AlGaB4 (Fmm2)

This crystal was built from AlB2 (P6/mmm) by replacing 50% of the Al by Ga in an ordered pattern, then rearranging the Ga and Al atoms into a pattern of space group Fmm2.

Method
Structure relaxed by r2SCAN in the program VASP. Relaxed separately: PBEsol (GPAW) and the machine-learned potential SevenNet-l3i5.

Computing times, on virtual CPUs of a shared Intel Xeon server
Method | k-points | One run
r2SCAN (VASP) | 7×7×7 | not given
r2SCAN (GPAW) | 7×7×7 | 9.4 min on 8 CPUs
PBEsol (GPAW) | 7×7×7 | 3.6 min on 8 CPUs
TM (VASP) | 7×7×7 | not given
HSE06 (VASP) | 6×6×6 | not given
SevenNet-l3i5 | n/a | 2.1 s on 1 CPU
One run is the wall time to compute the 24-atom cell from scratch, at fixed geometry with those k-points, plus any analysis of its bands, orbitals and charges, which differs between methods. HSE06 (VASP) takes its exact exchange from every second k-point along each axis.

A machine-learned potential finds that this structure, once disturbed, distorts and gains at least 22 meV per atom. The density of states is a broadened average over interpolated bands, and can be 20% or more from the value at the Fermi level itself.

Structure
Orthorhombic, Fmm2 (No. 42), with a = 6.060 Å, b = 10.483 Å, c = 13.527 Å
B 8c (0, 0.3335, 0.1314), 16e (0.247, 0.0834, 0.3732), 8c (0, 0.1667, 0.1338), 16e (0.250, 0.0834, 0.1301), 8c (0, 0.1659, 0.3706), 8c (0, 0.3328, 0.3717)
Ga 8b (1/4, 1/4, 0.0019), 4a (0, 0, 0.7529), 4a (0, 0, 0.0012)
Al 4a (0, 0, 0.2505), 8b (1/4, 1/4, 0.2520), 4a (0, 0, 0.5022)

Stability
At 0 K, SevenNet-l3i5 finds it unstable, with imaginary vibration at the zone centre (down to 79i cm⁻¹). In r2SCAN it is unstable against its elements.

Properties
Formation energy (eV/atom): r2SCAN gives 0.190, PBEsol gives 0.137, SevenNet-l3i5 gives 0.137
Volume per atom (Å³): r2SCAN gives 8.95, PBEsol gives 8.96, SevenNet-l3i5 gives 9.61
Density of states within 0.4 eV of E_F (states/eV per atom): r2SCAN gives 0.13, PBEsol gives 0.14

It has no band gap in r2SCAN. It has none in HSE06 either.